Relaxed structures: Fe2ZrSi2

In Fe2ZrSi2, every Si atom was replaced by Ga, Ge, Sn or Pb. Each began in the structure of Fe2ZrSi2, and the atoms and the lattice relaxed within its symmetry.

Fe2ZrSi2 (I4/mmm), relaxed in PBEsol (GPAW):
{"group": "I4/mmm", "cell": {"a": 3.807, "c": 9.317}, "sites": [["Fe", "4d", 0, 0.5, 0.25], ["Si", "4e", 0, 0, 0.373], ["Zr", "2a", 0, 0, 0]]}

Fe2ZrGe2 (I4/mmm), held on the lattice of Fe2ZrSi2, relaxed in PBEsol (GPAW):
{"group": "I4/mmm", "cell": {"a": 3.807, "c": 9.317}, "sites": [["Fe", "4d", 0, 0.5, 0.25], ["Ge", "4e", 0, 0, 0.3745], ["Zr", "2a", 0, 0, 0]]}
